Trigonal LaYCu2O6 from first principles

This crystal was modelled from LaCuO3 (R-3c) by replacing 50% of the La by Y in an ordered pattern.

Method
Our DFT code relaxed the cell in r2SCAN, with our DFT code's soft PAW datasets, plane waves to 500 eV, Gaussian smearing of 0.1 eV. A copy was also relaxed with the hybrid HSE06 (our DFT code), the machine-learned potential MACE-MPA-0 and the hybrid HSEsol (our DFT code).

Computing times, on virtual CPUs of a shared AMD EPYC server
Method | k-points | One run
r2SCAN (our DFT code) | 7×7×7 | 97 s on 1 CPU
r2SCAN (VASP) | 7×7×7 | not given
rMGGAC (VASP) | 7×7×7 | not given
r2SCAN+D3(BJ) (our DFT code) | 7×7×7 | 54 s on 1 CPU
HSE06 (our DFT code) | 7×7×7 | 1.7 min on 6 CPUs
HSEsol (our DFT code) | 7×7×7 | 1.7 min on 6 CPUs
MACE-MPA-0 | n/a | under 1 s on 1 CPU
PBEsol+DMFT (w2dynamics) | 8×8×8 | not given
One run is the wall time to compute the 10-atom cell from scratch, at fixed geometry with those k-points, plus any analysis of its bands, orbitals and charges, which differs between methods. DMFT's k-points and times are for primitive cells, which can have fewer atoms, and one run covers its bands and all the iterations of its loop.

A machine-learned potential finds that this structure, once disturbed, distorts and gains at least 6 meV per atom. HSEsol is HSE06's screened hybrid on PBEsol in place of PBE.

Structure
The crystal is trigonal (R32). Its primitive cell in POSCAR format:
LaYCu2O6
1.0
2.7273 1.5746 4.2995
-2.7273 1.5746 4.2995
0 -3.1492 4.2995
O Cu Y La
6 2 1 1
Direct
0.6656 0.8344 0.25
0.3072 0.1928 0.75
0.25 0.6656 0.8344
0.75 0.3072 0.1928
0.8344 0.25 0.6656
0.1928 0.75 0.3072
0.9995 0.9995 0.9995
0.5005 0.5005 0.5005
0.25 0.25 0.25
0.75 0.75 0.75

Cu has 6 O at 1.94 to 1.96 Å.

Properties
Formation energy (eV/atom): r2SCAN gives −2.220, HSE06 gives −1.872, MACE-MPA-0 gives −2.132
Volume per atom (Å³): r2SCAN gives 11.08, HSE06 gives 11.05, MACE-MPA-0 gives 11.46, HSEsol gives 10.72

It has no band gap in r2SCAN. It has none in HSE06 or HSEsol either. Dynamical mean-field theory (PBEsol+DMFT in w2dynamics; U = 9.4 eV and J = 0.98 eV on Cu d; a static U of 8 eV on O p; no 4f states) describes the paramagnet at 600 K. Such results depend on U and J, and some true Mott insulators stay metals. The paramagnet is a Fermi liquid. It has a mass enhancement of 1.3 and no large unscreened d moment.

Stability
At 0 K, r2SCAN finds it unstable, with imaginary vibration at the zone centre (down to 93i cm⁻¹).